Relaxed structures: RbK4CuSb2

In RbK4CuSb2, every Sb atom was replaced by As or Bi. Each began in the structure of RbK4CuSb2, and the atoms and the lattice relaxed within its symmetry.

RbK4CuSb2 (R-3m), relaxed in HSE06 (VASP):
{"group": "R-3m", "cell": {"a": 5.988, "c": 28.506}, "sites": [["Cu", "3b", 0, 0, 0.5], ["K", "6c", 0, 0, 0.1344], ["K", "6c", 0, 0, 0.2824], ["Rb", "3a", 0, 0, 0], ["Sb", "6c", 0, 0, 0.4123]]}

RbK4CuSb2 (R-3m), relaxed in PBEsol (GPAW):
{"group": "R-3m", "cell": {"a": 5.906, "c": 28.019}, "sites": [["Cu", "3b", 0, 0, 0.5], ["K", "6c", 0, 0, 0.1358], ["K", "6c", 0, 0, 0.2822], ["Rb", "3a", 0, 0, 0], ["Sb", "6c", 0, 0, 0.4119]]}

RbK4CuSb2 (R-3m), relaxed in AM05 (VASP):
{"group": "R-3m", "cell": {"a": 5.977, "c": 28.33}, "sites": [["Cu", "3b", 0, 0, 0.5], ["K", "6c", 0, 0, 0.1355], ["K", "6c", 0, 0, 0.2818], ["Rb", "3a", 0, 0, 0], ["Sb", "6c", 0, 0, 0.4126]]}

RbK4CuSb2 (R-3m), relaxed in PBEsol+D3 (SIESTA):
{"group": "R-3m", "cell": {"a": 5.834, "c": 27.733}, "sites": [["Cu", "3b", 0, 0, 0.5], ["K", "6c", 0, 0, 0.1379], ["K", "6c", 0, 0, 0.2823], ["Rb", "3a", 0, 0, 0], ["Sb", "6c", 0, 0, 0.4109]]}

RbK4CuAs2 (R-3m), relaxed in PBEsol (GPAW):
{"group": "R-3m", "cell": {"a": 5.672, "c": 26.484}, "sites": [["As", "6c", 0, 0, 0.4128], ["Cu", "3b", 0, 0, 0.5], ["K", "6c", 0, 0, 0.1354], ["K", "6c", 0, 0, 0.2817], ["Rb", "3a", 0, 0, 0]]}

RbK4CuAs2 (R-3m), relaxed in r2SCAN (VASP):
{"group": "R-3m", "cell": {"a": 5.716, "c": 26.625}, "sites": [["As", "6c", 0, 0, 0.4133], ["Cu", "3b", 0, 0, 0.5], ["K", "6c", 0, 0, 0.1361], ["K", "6c", 0, 0, 0.2823], ["Rb", "3a", 0, 0, 0]]}

RbK4CuBi2 (R-3m), relaxed in PBEsol (GPAW):
{"group": "R-3m", "cell": {"a": 6.008, "c": 28.6}, "sites": [["Bi", "6c", 0, 0, 0.411], ["Cu", "3b", 0, 0, 0.5], ["K", "6c", 0, 0, 0.136], ["K", "6c", 0, 0, 0.2816], ["Rb", "3a", 0, 0, 0]]}

RbK4CuBi2 (R-3m), relaxed in r2SCAN (VASP):
{"group": "R-3m", "cell": {"a": 6.062, "c": 28.85}, "sites": [["Bi", "6c", 0, 0, 0.4115], ["Cu", "3b", 0, 0, 0.5], ["K", "6c", 0, 0, 0.1365], ["K", "6c", 0, 0, 0.2822], ["Rb", "3a", 0, 0, 0]]}

RbK4CuBi2 (R-3m), relaxed in AM05 (VASP):
{"group": "R-3m", "cell": {"a": 6.075, "c": 28.898}, "sites": [["Bi", "6c", 0, 0, 0.4117], ["Cu", "3b", 0, 0, 0.5], ["K", "6c", 0, 0, 0.1357], ["K", "6c", 0, 0, 0.2812], ["Rb", "3a", 0, 0, 0]]}

RbK4CuBi2 (R-3m), relaxed in PBEsol+D3 (SIESTA):
{"group": "R-3m", "cell": {"a": 5.929, "c": 28.251}, "sites": [["Bi", "6c", 0, 0, 0.41], ["Cu", "3b", 0, 0, 0.5], ["K", "6c", 0, 0, 0.1385], ["K", "6c", 0, 0, 0.2817], ["Rb", "3a", 0, 0, 0]]}

RbK4CuAs2 (R-3m), held on the lattice of RbK4CuSb2, relaxed in HSE06 (VASP):
{"group": "R-3m", "cell": {"a": 5.989, "c": 28.512}, "sites": [["As", "6c", 0, 0, 0.4169], ["Cu", "3b", 0, 0, 0.5], ["K", "6c", 0, 0, 0.1328], ["K", "6c", 0, 0, 0.2775], ["Rb", "3a", 0, 0, 0]]}

RbK4CuAs2 (R-3m), held on the lattice of RbK4CuSb2, relaxed in PBEsol (GPAW):
{"group": "R-3m", "cell": {"a": 5.906, "c": 28.019}, "sites": [["As", "6c", 0, 0, 0.4164], ["Cu", "3b", 0, 0, 0.5], ["K", "6c", 0, 0, 0.134], ["K", "6c", 0, 0, 0.2781], ["Rb", "3a", 0, 0, 0]]}

RbK4CuAs2 (R-3m), held on the lattice of RbK4CuSb2, relaxed in r2SCAN (VASP):
{"group": "R-3m", "cell": {"a": 5.973, "c": 28.324}, "sites": [["As", "6c", 0, 0, 0.4171], ["Cu", "3b", 0, 0, 0.5], ["K", "6c", 0, 0, 0.1344], ["K", "6c", 0, 0, 0.2783], ["Rb", "3a", 0, 0, 0]]}
